Relaxed structures: GeSi2C2Sn

One point defect at a time was put into GeSi2C2Sn: Si vacancy (4-fold site); Ge vacancy; Sn vacancy. The perfect cell has 24 atoms. Its lattice was held, and the atoms relaxed.

A neutral Si vacancy (4-fold site) in GeSi2C2Sn (P3m1), 24-atom cell, relaxed in r2SCAN (VASP):
{"group": "P3m1", "cell": {"a": 7.0, "c": 8.799}, "sites": [["C", "1a", 0, 0, 0.6619], ["C", "1c", "2/3", "1/3", 0.0036], ["C", "3d", 0.1684, 0.3368, 0.999], ["C", "3d", 0.5002, 0.0003, 0.659], ["Ge", "1b", "1/3", "2/3", 0.3292], ["Ge", "3d", 0.2757, 0.1378, 0.3363], ["Si", "1b", "1/3", "2/3", 0.058], ["Si", "3d", 0.3314, 0.1657, 0.0624], ["Si", "3d", 0.5037, 0.0075, 0.4488], ["Sn", "1c", "2/3", "1/3", 0.7498], ["Sn", "3d", 0.1629, 0.3258, 0.7433]]}

A neutral Si vacancy (4-fold site) in GeSi2C2Sn (P3m1), 24-atom cell, relaxed in PBEsol (VASP):
{"group": "P3m1", "cell": {"a": 6.961, "c": 8.815}, "sites": [["C", "1a", 0, 0, 0.6564], ["C", "1c", "2/3", "1/3", 0.0047], ["C", "3d", 0.1682, 0.3363, 0.9985], ["C", "3d", 0.5005, 0.001, 0.6597], ["Ge", "1b", "1/3", "2/3", 0.3281], ["Ge", "3d", 0.2666, 0.1333, 0.3368], ["Si", "1b", "1/3", "2/3", 0.0557], ["Si", "3d", 0.3313, 0.1656, 0.0623], ["Si", "3d", 0.507, 0.0139, 0.4499], ["Sn", "1c", "2/3", "1/3", 0.7526], ["Sn", "3d", 0.1625, 0.325, 0.7433]]}

A neutral Ge vacancy in GeSi2C2Sn (P3m1), 24-atom cell, relaxed in r2SCAN (VASP):
{"group": "P3m1", "cell": {"a": 7.0, "c": 8.799}, "sites": [["C", "1b", "1/3", "2/3", 0.9913], ["C", "1c", "2/3", "1/3", 0.6597], ["C", "3d", 0.1629, 0.3258, 0.6561], ["C", "3d", 0.3383, 0.1691, 0.0041], ["Ge", "3d", 0.0138, 0.5069, 0.3324], ["Si", "1a", 0, 0, 0.0855], ["Si", "1c", "2/3", "1/3", 0.4503], ["Si", "3d", 0.1281, 0.2561, 0.446], ["Si", "3d", 0.5013, 0.0027, 0.0592], ["Sn", "1b", "1/3", "2/3", 0.7323], ["Sn", "3d", 0.3325, 0.1662, 0.7533]]}

A neutral Sn vacancy in GeSi2C2Sn (P3m1), 24-atom cell, relaxed in r2SCAN (VASP):
{"group": "P3m1", "cell": {"a": 7.0, "c": 8.799}, "sites": [["C", "1b", "1/3", "2/3", 0.0227], ["C", "1c", "2/3", "1/3", 0.6665], ["C", "3d", 0.1592, 0.3184, 0.658], ["C", "3d", 0.331, 0.1655, 0.9987], ["Ge", "1a", 0, 0, 0.3239], ["Ge", "3d", 0.5031, 0.0063, 0.3256], ["Si", "1a", 0, 0, 0.054], ["Si", "1c", "2/3", "1/3", 0.4592], ["Si", "3d", 0.0111, 0.5055, 0.0538], ["Si", "3d", 0.1693, 0.3385, 0.4567], ["Sn", "3d", 0.3321, 0.166, 0.7485]]}
